Relaxed structures: Y8RuCu2

The outermost plane of Y on both faces of a (110) film of Y8RuCu2 was replaced by La, Gd or Lu. The film has 22 atoms in its cell. They relaxed, at the in-plane lattice that an earlier step gave it.

A (110) film of Y8RuCu2, about 10 Å thick (on the ordered crystal's own axes), relaxed in PBEsol:
22
Lattice="6.6154 -0.0013 0 -2.5393 8.4963 0 0 0 22.3268" pbc="T T F"
Y 3.327 8.12 6.675
Y 1.092 2.612 7.385
Cu 3.959 1.952 7.595
Y 4.871 4.641 7.7
Y 1.571 5.699 8.354
Ru 3.969 6.949 8.924
Y -0.275 8.448 8.867
Y 5.517 1.04 9.615
Cu 0.253 3.396 10.043
Y 2.961 3.234 10.229
Y -0.941 5.752 10.884
Y 2.479 6.74 11.443
Y 1.116 0.762 12.097
Cu 3.824 0.599 12.284
Y 5.176 2.954 12.712
Ru 4.184 5.542 13.403
Y 1.813 4.044 13.46
Y -0.033 6.793 13.973
Y 3.282 7.849 14.627
Cu 0.118 2.044 14.731
Y 2.985 1.384 14.942
Y 4.826 4.371 15.652

A (110) film of Y8RuCu2, about 10 Å thick (on the ordered crystal's own axes), relaxed in r2SCAN:
22
Lattice="6.6154 -0.0013 0 -2.5393 8.4963 0 0 0 22.3268" pbc="T T F"
Y 3.638 7.971 6.554
Y 1.291 2.604 7.236
Cu 4.081 1.622 7.307
Y 4.865 4.42 7.683
Y 1.559 5.739 8.228
Ru 4.014 6.894 8.874
Y -0.24 8.469 8.916
Y 5.554 1.061 9.498
Cu 0.252 3.394 9.968
Y 2.948 3.265 10.243
Y -0.944 5.706 10.892
Y 2.481 6.786 11.435
Y 1.129 0.731 12.083
Cu 3.825 0.602 12.358
Y 5.138 2.933 12.829
Y 1.778 4.023 13.411
Ru 4.139 5.597 13.453
Y -0.021 6.753 14.099
Y 3.288 8.071 14.644
Cu -0.004 2.373 15.02
Y 2.786 1.392 15.091
Y 4.515 4.52 15.773

A (110) film of Y8RuCu2, about 10 Å thick (on the ordered crystal's own axes), with La for the outermost Y, spin-polarized, relaxed in PBEsol:
22
Lattice="6.6154 -0.0013 0 -2.5393 8.4963 0 0 0 21.9774" pbc="T T F"
La 3.895 7.77 6.428
Cu 4.061 1.422 7.177
Y 1.439 2.586 7.155
Y 4.864 4.254 7.61
Y 1.534 5.705 8.11
Ru 4.062 6.877 8.719
Y -0.13 8.481 8.959
Y 5.635 1.111 9.344
Cu 0.277 3.424 9.856
Y 2.96 3.278 10.078
Y -0.961 5.689 10.751
Y 2.499 6.803 11.227
Y 1.117 0.718 11.899
Cu 3.8 0.571 12.121
Y 5.058 2.884 12.633
Y 1.668 4.011 13.019
Ru 4.091 5.614 13.259
Y 0.003 6.787 13.868
Y 3.29 8.236 14.367
Y 2.638 1.41 14.822
Cu 0.016 2.573 14.8
La 4.258 4.72 15.549

A (110) film of Y8RuCu2, about 10 Å thick (on the ordered crystal's own axes), with La for the outermost Y, spin-polarized, relaxed in r2SCAN (doubtful):
22
Lattice="6.6154 -0.0013 0 -2.5393 8.4963 0 0 0 21.9774" pbc="T T F"
La 3.964 7.688 6.334
Cu 4.108 1.327 7.049
Y 1.496 2.543 7.026
Y 4.911 4.188 7.553
Y 1.515 5.706 8.006
Ru 4.079 6.857 8.636
Y -0.108 8.47 8.911
Y 5.639 1.105 9.291
Cu 0.258 3.418 9.841
Y 2.94 3.281 10.079
Y -0.956 5.693 10.753
Y 2.493 6.799 11.224
Y 1.137 0.715 11.899
Cu 3.819 0.578 12.136
Y 5.054 2.89 12.686
Y 1.646 4.022 13.066
Ru 4.074 5.634 13.341
Y 0.022 6.786 13.971
Y 3.242 8.302 14.425
Cu -0.031 2.669 14.928
Y 2.581 1.453 14.951
La 4.189 4.803 15.644

A (110) film of Y8RuCu2, about 10 Å thick (on the ordered crystal's own axes), with Gd for the outermost Y, spin-polarized, relaxed in PBEsol:
22
Lattice="6.6154 -0.0013 0 -2.5393 8.4963 0 0 0 21.9774" pbc="T T F"
Gd 3.394 8.068 6.485
Y 1.121 2.588 7.208
Cu 3.954 1.939 7.436
Y 4.889 4.614 7.543
Y 1.572 5.682 8.157
Ru 3.977 6.947 8.742
Y -0.238 8.437 8.745
Y 5.55 1.051 9.44
Cu 0.257 3.409 9.87
Y 2.963 3.228 10.041
Y -0.942 5.748 10.726
Y 2.479 6.744 11.251
Y 1.114 0.768 11.937
Cu 3.82 0.587 12.107
Y 5.143 2.943 12.537
Y 1.776 4.055 13.232
Ru 4.176 5.544 13.236
Y -0.034 6.81 13.821
Y 3.264 7.877 14.435
Cu 0.122 2.056 14.541
Y 2.956 1.408 14.769
Gd 4.759 4.423 15.493

A (110) film of Y8RuCu2, about 10 Å thick (on the ordered crystal's own axes), with Gd for the outermost Y, spin-polarized, relaxed in r2SCAN:
22
Lattice="6.6154 -0.0013 0 -2.5393 8.4963 0 0 0 21.9774" pbc="T T F"
Gd 3.265 8.104 6.374
Y 1.15 2.554 7.101
Cu 3.977 1.943 7.359
Y 4.896 4.621 7.458
Y 1.582 5.665 8.076
Ru 3.972 6.963 8.661
Y -0.223 8.407 8.672
Y 5.546 1.051 9.408
Cu 0.239 3.407 9.821
Y 2.941 3.23 10.042
Y -0.95 5.745 10.723
Y 2.487 6.747 11.254
Y 1.136 0.766 11.935
Cu 3.838 0.589 12.156
Y 5.146 2.943 12.57
Y 1.761 4.085 13.305
Ru 4.181 5.528 13.316
Y -0.045 6.827 13.902
Y 3.257 7.87 14.519
Cu 0.1 2.053 14.619
Y 2.927 1.441 14.877
Gd 4.889 4.386 15.604

A (110) film of Y8RuCu2, about 10 Å thick (on the ordered crystal's own axes), with Lu for the outermost Y, spin-polarized, relaxed in PBEsol:
22
Lattice="6.6154 -0.0013 0 -2.5393 8.4963 0 0 0 21.9774" pbc="T T F"
Lu 3.293 8.156 6.568
Y 1.069 2.611 7.215
Cu 3.963 1.968 7.427
Y 4.872 4.675 7.501
Y 1.569 5.705 8.174
Y -0.287 8.447 8.69
Ru 3.963 6.952 8.755
Y 5.507 1.041 9.448
Cu 0.257 3.397 9.869
Y 2.964 3.242 10.046
Y -0.939 5.753 10.707
Y 2.476 6.739 11.27
Y 1.113 0.754 11.932
Cu 3.82 0.598 12.108
Y 5.186 2.953 12.529
Ru 4.19 5.539 13.222
Y 1.824 4.046 13.287
Y -0.031 6.787 13.804
Y 3.281 7.816 14.476
Cu 0.114 2.028 14.55
Y 3.008 1.384 14.762
Lu 4.86 4.335 15.409

A (110) film of Y8RuCu2, about 10 Å thick (on the ordered crystal's own axes), with Lu for the outermost Y, spin-polarized, relaxed in r2SCAN (doubtful):
22
Lattice="6.6154 -0.0013 0 -2.5393 8.4963 0 0 0 21.9774" pbc="T T F"
Lu 3.245 8.158 6.492
Y 1.118 2.572 7.099
Cu 3.999 1.959 7.344
Y 4.889 4.667 7.427
Y 1.567 5.667 8.085
Y -0.249 8.403 8.628
Ru 3.96 6.965 8.684
Y 5.529 1.055 9.417
Cu 0.245 3.41 9.821
Y 2.945 3.239 10.03
Y -0.944 5.748 10.718
Y 2.481 6.744 11.26
Y 1.132 0.757 11.948
Cu 3.832 0.586 12.156
Y 5.163 2.939 12.56
Y 1.786 4.089 13.35
Ru 4.193 5.526 13.293
Y -0.03 6.825 13.893
Cu 0.078 2.036 14.633
Y 3.264 7.824 14.55
Y 2.959 1.424 14.878
Lu 4.908 4.333 15.485
